Relaxed structures: MgZn2Te3

Films of MgZn2Te3 with (110) faces were cut to different thicknesses. Each has the bulk's composition, and bare surfaces. Indices refer to the conventional cell of the ordered crystal (C2221). On the cubic axes of the simpler crystal in which Mg and Zn aren't told apart, (110) is of the type {310}. The in-plane lattice was held at the bulk's, and all atoms relaxed.

MgZn2Te3 (C2221), relaxed in HSE06:
{"group": "C222_1", "cell": {"a": 6.268, "b": 18.726, "c": 6.25}, "sites": [["Mg", "4b", 0, 0.0851, 0.75], ["Te", "4a", 0.2354, 0.5, 0], ["Te", "8c", 0.2431, 0.3304, 0.5104], ["Zn", "4b", 0, 0.2511, 0.25], ["Zn", "4b", 0, 0.4155, 0.75]]}

The (110) surface of MgZn2Te3 (C2221), 5.9 Å film, relaxed in HSE06:
12
Lattice="6.2499 0 0 0 9.8734 0 0 0 17.8837" pbc="T T F"
Te 3.152 6.214 6.496
Te 5.98 9.503 7.426
Mg 1.489 7.587 8.112
Te 3.123 2.325 8.172
Zn 1.98 4.647 8.2
Zn 4.588 7.305 8.411
Zn 1.463 0.571 9.473
Zn 5.105 3.23 9.684
Te 6.248 5.551 9.711
Mg 4.614 0.289 9.771
Te 2.856 8.246 10.458
Te 0.027 1.662 11.388

The (110) surface of MgZn2Te3 (C2221), 5.9 Å film, relaxed in PBEsol:
12
Lattice="6.1862 0 0 0 9.7677 0 0 0 17.8837" pbc="T T F"
Te 3.174 6.118 6.542
Te 5.89 9.427 7.419
Te 3.085 2.298 8.138
Mg 1.449 7.489 8.094
Zn 1.975 4.612 8.264
Zn 4.533 7.256 8.463
Zn 1.44 0.536 9.42
Zn 5.068 3.18 9.619
Te 6.178 5.494 9.745
Mg 4.542 0.303 9.79
Te 2.797 8.133 10.465
Te 0.081 1.674 11.341

The (110) surface of MgZn2Te3 (C2221), 5.9 Å film, relaxed in r2SCAN:
12
Lattice="6.2296 0 0 0 9.8384 0 0 0 17.8837" pbc="T T F"
Te 3.158 6.183 6.515
Te 5.97 9.464 7.414
Mg 1.478 7.541 8.135
Te 3.097 2.327 8.168
Zn 1.972 4.642 8.22
Zn 4.57 7.294 8.426
Zn 1.456 0.554 9.457
Mg 4.593 0.307 9.749
Zn 5.087 3.206 9.664
Te 6.212 5.521 9.716
Te 2.855 8.222 10.47
Te 0.043 1.665 11.369

The (110) surface of MgZn2Te3 (C2221), 11.8 Å film, relaxed in HSE06:
24
Lattice="6.2499 0 0 0 9.8734 0 0 0 23.7744" pbc="T T F"
Te 3.56 6.232 6.397
Te 0.043 9.549 7.407
Mg 1.762 7.576 7.832
Zn 2.383 4.531 7.96
Te 3.469 2.263 8.316
Zn 4.932 7.474 8.304
Zn 1.632 0.641 9.298
Te 0.221 5.374 9.342
Zn 4.815 3.231 10.337
Te 3.239 8.382 10.286
Te 0.316 1.55 11.416
Mg 1.753 6.327 11.467
Mg 4.878 9.425 12.307
Te 3.441 4.329 12.358
Zn 1.69 2.648 13.437
Te 0.114 7.371 13.489
Te 3.346 0.505 14.432
Zn 4.757 5.238 14.476
Te 0.344 3.616 15.458
Zn 1.807 8.279 15.47
Zn 5.508 1.347 15.814
Mg 4.887 8.176 15.942
Te 3.168 6.204 16.367
Te 0.435 9.52 17.378

The (110) surface of MgZn2Te3 (C2221), 11.8 Å film, relaxed in PBEsol:
24
Lattice="6.1862 0 0 0 9.7677 0 0 0 23.7744" pbc="T T F"
Te 3.546 6.145 6.461
Te 6.185 9.484 7.474
Mg 1.718 7.493 7.863
Zn 2.362 4.491 8.046
Te 3.444 2.224 8.332
Zn 4.874 7.396 8.361
Zn 1.639 0.611 9.328
Te 0.187 5.295 9.364
Zn 4.779 3.193 10.334
Te 3.198 8.292 10.303
Te 0.352 1.561 11.411
Mg 1.739 6.223 11.478
Mg 4.832 9.361 12.297
Te 3.445 4.254 12.363
Zn 1.686 2.623 13.441
Te 0.105 7.292 13.472
Te 3.28 0.52 14.41
Zn 4.733 5.205 14.446
Te 0.351 3.592 15.443
Zn 1.781 8.187 15.414
Zn 5.455 1.324 15.729
Mg 4.811 8.091 15.911
Te 3.092 6.099 16.301
Te 0.453 9.439 17.313

The (110) surface of MgZn2Te3 (C2221), 11.8 Å film, relaxed in r2SCAN:
24
Lattice="6.2296 0 0 0 9.8384 0 0 0 23.7744" pbc="T T F"
Te 3.555 6.201 6.411
Te 0.043 9.52 7.412
Mg 1.753 7.537 7.86
Zn 2.373 4.531 7.989
Te 3.449 2.265 8.324
Zn 4.917 7.451 8.305
Zn 1.629 0.636 9.298
Te 0.209 5.35 9.349
Zn 4.796 3.218 10.34
Te 3.233 8.354 10.286
Te 0.325 1.554 11.408
Mg 1.751 6.297 11.472
Mg 4.866 9.4 12.302
Te 3.44 4.304 12.366
Zn 1.681 2.64 13.434
Te 0.118 7.342 13.489
Te 3.324 0.508 14.425
Zn 4.744 5.222 14.477
Te 0.334 3.593 15.45
Zn 1.802 8.245 15.469
Zn 5.488 1.327 15.786
Mg 4.868 8.159 15.914
Te 3.158 6.176 16.362
Te 0.441 9.495 17.364

The (110) surface of MgZn2Te3 (C2221), 17.7 Å film, relaxed in HSE06:
36
Lattice="6.2499 0 0 0 9.8734 0 0 0 29.6651" pbc="T T F"
Te 3.49 6.24 6.357
Te 6.237 9.554 7.359
Mg 1.708 7.594 7.811
Zn 2.312 4.538 7.917
Te 3.398 2.276 8.31
Zn 4.875 7.481 8.257
Zn 1.553 0.648 9.267
Te 0.151 5.374 9.298
Te 3.195 8.395 10.248
Zn 4.734 3.262 10.33
Te 0.215 1.543 11.379
Mg 1.687 6.347 11.41
Mg 4.817 9.398 12.324
Te 3.349 4.343 12.367
Zn 1.715 2.481 13.376
Te 0.101 7.361 13.442
Zn 4.82 5.365 14.336
Te 3.205 0.491 14.373
Te 0.08 3.39 15.292
Zn 1.695 8.39 15.329
Te 3.226 6.394 16.223
Zn 4.839 1.401 16.289
Mg 1.692 4.357 17.341
Te 0.224 9.412 17.298
Te 3.34 2.338 18.286
Mg 4.812 7.408 18.255
Zn 1.609 0.619 19.335
Te 0.07 5.36 19.417
Zn 4.678 3.233 20.398
Te 3.276 8.381 20.367
Te 0.273 1.605 21.355
Zn 1.75 6.274 21.408
Zn 5.437 9.217 21.748
Mg 4.833 6.161 21.854
Te 3.112 4.201 22.306
Te 0.365 7.515 23.308

The (110) surface of MgZn2Te3 (C2221), 17.7 Å film, relaxed in PBEsol:
36
Lattice="6.1862 0 0 0 9.7677 0 0 0 29.6651" pbc="T T F"
Te 3.474 6.15 6.451
Te 6.13 9.488 7.447
Mg 1.66 7.504 7.865
Zn 2.292 4.501 8.038
Zn 4.812 7.407 8.341
Te 3.374 2.239 8.353
Zn 1.561 0.616 9.319
Te 0.115 5.301 9.351
Te 3.153 8.311 10.291
Zn 4.699 3.225 10.355
Te 0.249 1.546 11.394
Mg 1.661 6.261 11.454
Mg 4.777 9.32 12.343
Te 3.342 4.278 12.386
Zn 1.705 2.462 13.393
Te 0.095 7.286 13.481
Zn 4.773 5.303 14.338
Te 3.163 0.494 14.39
Te 0.07 3.346 15.275
Zn 1.68 8.304 15.327
Te 3.188 6.322 16.184
Zn 4.798 1.378 16.273
Mg 1.684 4.288 17.322
Te 0.249 9.33 17.279
Mg 4.754 7.346 18.211
Te 3.342 2.294 18.271
Zn 1.606 0.615 19.31
Te 0.06 5.296 19.374
Zn 4.654 3.224 20.346
Te 3.208 8.306 20.314
Te 0.281 1.601 21.312
Zn 1.719 6.201 21.324
Zn 5.385 9.107 21.627
Mg 4.753 6.104 21.8
Te 3.037 4.119 22.218
Te 0.381 7.457 23.214

The (110) surface of MgZn2Te3 (C2221), 17.7 Å film, relaxed in r2SCAN:
36
Lattice="6.2296 0 0 0 9.8384 0 0 0 29.6651" pbc="T T F"
Te 3.483 6.217 6.388
Te 6.212 9.529 7.382
Mg 1.689 7.553 7.854
Zn 2.309 4.535 7.956
Te 3.383 2.272 8.322
Zn 4.855 7.462 8.28
Zn 1.555 0.64 9.279
Te 0.139 5.347 9.316
Zn 4.719 3.244 10.337
Te 3.186 8.369 10.266
Te 0.229 1.545 11.379
Mg 1.68 6.315 11.429
Mg 4.805 9.373 12.335
Te 3.349 4.318 12.374
Zn 1.71 2.473 13.379
Te 0.1 7.335 13.46
Zn 4.804 5.343 14.335
Te 3.188 0.493 14.383
Te 0.074 3.374 15.282
Zn 1.69 8.363 15.33
Te 3.215 6.371 16.205
Zn 4.824 1.395 16.286
Mg 1.69 4.333 17.33
Te 0.234 9.388 17.291
Mg 4.795 7.391 18.236
Te 3.344 2.323 18.286
Zn 1.604 0.624 19.328
Te 0.072 5.337 19.399
Te 3.254 8.359 20.349
Zn 4.669 3.228 20.386
Te 0.268 1.596 21.344
Zn 1.741 6.244 21.385
Zn 5.424 9.171 21.709
Mg 4.804 6.153 21.811
Te 3.097 4.177 22.283
Te 0.368 7.489 23.277
